Relaxed structures: O

Hydrostatic pressure was applied to O. The atoms and the lattice relaxed at each pressure.

O (P42/mnm), spin-polarized, relaxed in rVV10 (VASP) (doubtful: two programs disagree under rVV10):
{"group": "P4_2/mnm", "cell": {"a": 4.41, "c": 3.439}, "sites": [["O", "4g", 0.0993, 0.0993, 0.5]]}

O (P42/mnm), spin-polarized, relaxed in PBEsol+D3 (GPAW):
{"group": "P4_2/mnm", "cell": {"a": 4.578, "c": 3.838}, "sites": [["O", "4g", 0.0936, 0.0936, 0.5]]}

O (P42/mnm), at 1.5 GPa, spin-polarized, relaxed in HSE06+D3 (VASP) (doubtful: two programs disagree under rVV10):
{"group": "P4_2/mnm", "cell": {"a": 4.326, "c": 3.354}, "sites": [["O", "4g", 0.0987, 0.0987, 0.5]]}

O (P42/mnm), at 1.5 GPa, spin-polarized, relaxed in rVV10 (VASP) (doubtful: two programs disagree under rVV10):
{"group": "P4_2/mnm", "cell": {"a": 4.223, "c": 3.256}, "sites": [["O", "4g", 0.1036, 0.1036, 0.5]]}

O (P42/mnm), at 1.5 GPa, spin-polarized, relaxed in r2SCAN+D3(BJ) (our DFT code) (doubtful: two programs disagree under rVV10):
{"group": "P4_2/mnm", "cell": {"a": 4.281, "c": 3.231}, "sites": [["O", "4g", 0.0995, 0.0995, 0.5]]}

O (P42/mnm), at 1.5 GPa, spin-polarized, relaxed in PBEsol+D3 (GPAW):
{"group": "P4_2/mnm", "cell": {"a": 4.252, "c": 3.34}, "sites": [["O", "4g", 0.1007, 0.1007, 0.5]]}

O (P42/mnm), at 3 GPa, spin-polarized, relaxed in HSE06+D3 (VASP) (doubtful: two programs disagree under rVV10):
{"group": "P4_2/mnm", "cell": {"a": 4.182, "c": 3.258}, "sites": [["O", "4g", 0.102, 0.102, 0.5]]}

O (P42/mnm), at 3 GPa, spin-polarized, relaxed in rVV10 (VASP) (doubtful: two programs disagree under rVV10):
{"group": "P4_2/mnm", "cell": {"a": 4.124, "c": 3.162}, "sites": [["O", "4g", 0.106, 0.106, 0.5]]}

O (P42/mnm), at 3 GPa, spin-polarized, relaxed in r2SCAN+D3(BJ) (our DFT code) (doubtful: two programs disagree under rVV10):
{"group": "P4_2/mnm", "cell": {"a": 4.16, "c": 3.135}, "sites": [["O", "4g", 0.1023, 0.1023, 0.5]]}

O (P42/mnm), at 3 GPa, spin-polarized, relaxed in PBEsol+D3 (GPAW):
{"group": "P4_2/mnm", "cell": {"a": 4.15, "c": 3.176}, "sites": [["O", "4g", 0.1031, 0.1031, 0.5]]}

O (P42/mnm), at 4.5 GPa, spin-polarized, relaxed in HSE06+D3 (VASP) (doubtful: two programs disagree under rVV10):
{"group": "P4_2/mnm", "cell": {"a": 4.095, "c": 3.179}, "sites": [["O", "4g", 0.1041, 0.1041, 0.5]]}

O (P42/mnm), at 4.5 GPa, spin-polarized, relaxed in rVV10 (VASP) (doubtful: two programs disagree under rVV10):
{"group": "P4_2/mnm", "cell": {"a": 4.052, "c": 3.095}, "sites": [["O", "4g", 0.1078, 0.1078, 0.5]]}

O (P42/mnm), at 4.5 GPa, spin-polarized, relaxed in r2SCAN+D3(BJ) (our DFT code) (doubtful: two programs disagree under rVV10):
{"group": "P4_2/mnm", "cell": {"a": 4.08, "c": 3.069}, "sites": [["O", "4g", 0.1042, 0.1042, 0.5]]}

O (P42/mnm), at 4.5 GPa, spin-polarized, relaxed in PBEsol+D3 (GPAW):
{"group": "P4_2/mnm", "cell": {"a": 4.076, "c": 3.084}, "sites": [["O", "4g", 0.1049, 0.1049, 0.5]]}
